Relaxed structures: Hf2Te3S3

One point defect at a time was put into a sheet of Hf2Te3S3: Hf vacancy (site 1 of 2); Te vacancy (next to 1 S). The perfect cell has 32 atoms. Its lattice was held, and the atoms relaxed.

A sheet of Hf2Te3S3, relaxed in PBE:
32
Lattice="7.5265 5.4442 0 -7.5265 5.4442 0 0 0 19.7705" pbc="T T F"
Te 0 0.003 6.483
Te -3.763 5.448 6.483
Te 0 5.448 6.483
Te 3.763 5.448 6.483
S 0 2.701 6.88
S -3.763 8.145 6.88
S 0 8.145 6.88
S 3.763 8.145 6.88
Hf -1.882 1.498 8.166
Hf 1.882 1.498 8.166
Hf -1.882 6.942 8.166
Hf 1.882 6.942 8.166
S -1.882 4.065 9.463
S 1.882 4.065 9.463
S -1.882 9.509 9.463
S 1.882 9.509 9.463
Te 0 1.361 10.376
Te -3.763 6.805 10.376
Te 0 6.805 10.376
Te 3.763 6.805 10.376
Hf -3.763 4.081 11.357
Hf 0 4.081 11.357
Hf 3.763 4.081 11.357
Hf 0 9.525 11.357
S -5.645 5.244 12.777
S -1.882 5.244 12.777
S 1.882 5.244 12.777
S 5.645 5.244 12.777
Te -1.882 2.824 13.311
Te 1.882 2.824 13.311
Te -1.882 8.268 13.311
Te 1.882 8.268 13.311

A neutral Hf vacancy (site 1 of 2) in a sheet of Hf2Te3S3, 32-atom cell, relaxed in PBE:
31
Lattice="7.5265 5.4442 0 -7.5265 5.4442 0 0 0 19.7705" pbc="T T F"
Te 0.308 0.332 6.307
Te -4.072 5.776 6.307
Te -0.062 5.624 6.386
Te 3.826 5.624 6.386
S -0.346 2.628 6.57
S -3.417 8.072 6.57
S 0.071 8.012 7.012
S 3.692 8.012 7.012
Hf -1.788 1.449 8.228
Hf -1.975 6.893 8.228
Hf 1.882 6.776 8.437
S -1.886 4.049 9.452
S 1.882 4.325 9.529
S -1.877 9.493 9.452
S 1.882 9.208 9.6
Te 0.323 1.347 10.276
Te -4.086 6.791 10.276
Te -0.22 6.792 10.472
Te 3.983 6.792 10.472
Hf -3.784 4.055 11.397
Hf 0.025 4.081 11.361
Hf 3.738 4.081 11.361
Hf 0.021 9.499 11.397
S -5.645 5.19 12.834
S -1.896 5.221 12.78
S 5.66 5.221 12.78
S 1.882 5.283 12.817
Te -1.842 2.797 13.309
Te -1.921 8.241 13.309
Te 1.882 2.892 13.366
Te 1.882 8.222 13.382

A neutral Te vacancy (next to 1 S) in a sheet of Hf2Te3S3, 32-atom cell, relaxed in PBE:
31
Lattice="7.5265 5.4442 0 -7.5265 5.4442 0 0 0 19.7705" pbc="T T F"
Te 0.005 0.04 6.488
Te -3.768 5.484 6.488
Te -0.024 5.489 6.457
Te 3.788 5.489 6.457
S -0.035 2.721 6.869
S 0.008 8.137 6.904
S 3.755 8.137 6.904
S -3.729 8.165 6.869
Hf 1.882 1.571 8.134
Hf -1.879 1.512 8.207
Hf 1.882 6.904 8.183
Hf -1.885 6.956 8.207
S -1.93 4.111 9.428
S 1.882 4.147 9.354
S -1.833 9.556 9.428
S 1.882 9.514 9.487
Te 0.064 1.396 10.4
Te -3.827 6.84 10.4
Te 0.013 6.841 10.396
Te 3.751 6.841 10.396
Hf -0.012 4.133 11.305
Hf 3.775 4.133 11.305
Hf -3.772 4.104 11.391
Hf 0.009 9.548 11.391
S 1.882 4.419 12.845
S -1.871 5.28 12.761
S 5.634 5.28 12.761
S -5.645 5.211 12.856
Te -1.776 2.866 13.299
Te -1.987 8.31 13.299
Te 1.882 8.257 13.3
